SrInSn (P63mc)

SrInSn was derived from SrHgSn (P63mc) by replacing Hg by In.

How was it computed?
r2SCAN: meta-GGA DFT (our DFT code), gave the structure
HSE06: hybrid DFT (our DFT code), relaxed for itself
PBEsol: plane-wave DFT (our DFT code), relaxed for itself
r2SCAN+rVV10+SOC: meta-GGA DFT (our DFT code), relaxed for itself

Computing times, on virtual CPUs of a shared AMD EPYC server
Method | k-points | One run
r2SCAN (our DFT code) | 9×9×5 | 51 s on 1 CPU
PBEsol (our DFT code) | 9×9×5 | 30 s on 1 CPU
TASK (VASP) | 9×9×5 | not given
r2SCAN+rVV10+SOC (our DFT code) | 9×9×5 | 72 s on 2 CPUs
HSE06 (our DFT code) | 7×7×4 | 44 s on 4 CPUs
One run is the wall time to compute the 6-atom cell from scratch, at fixed geometry with those k-points, plus any analysis of its bands, orbitals and charges, which differs between methods.

HSE06 tends to make a metal's bands too wide and its moments too large, so a GGA is often nearer to measurement. The density of states is a broadened average over interpolated bands, and can be 20% or more from the value at the Fermi level itself.

Where are the atoms?
The crystal is hexagonal (P63mc). Its primitive cell in extended XYZ format, in Å:
6
Lattice="0 2.6292 -4.5539 0 2.6292 4.5539 7.6377 0 0" pbc="T T T"
Sr 7.617 0 0
Sr 3.798 0 0
Sn 5.927 2.629 1.518
Sn 2.108 2.629 -1.518
In 1.622 2.629 1.518
In 5.441 2.629 -1.518

What is known of its stability?
At 0 K, r2SCAN finds no imaginary vibration at the zone centre, though the machine-learned potential PET-OMat-S finds almost no stiffness against one strain.

What does the calculation predict?
Property | r2SCAN | HSE06 | PBEsol | r2SCAN+rVV10+SOC
Formation energy (eV/atom) | −0.515 | −0.443 | −0.489 | −0.541
Volume per atom (Å³) | 30.48 | 30.26 | 29.14 | 29.73
Bulk modulus (GPa) | n/a | 34 | n/a | n/a
Density of states at E_F (states/eV per atom) | 0.50 | 0.45 | 0.49 | 0.47
Highest phonon at Γ (cm⁻¹) | 140 | n/a | 145 | n/a

It has no band gap in r2SCAN. It has none in HSE06 either.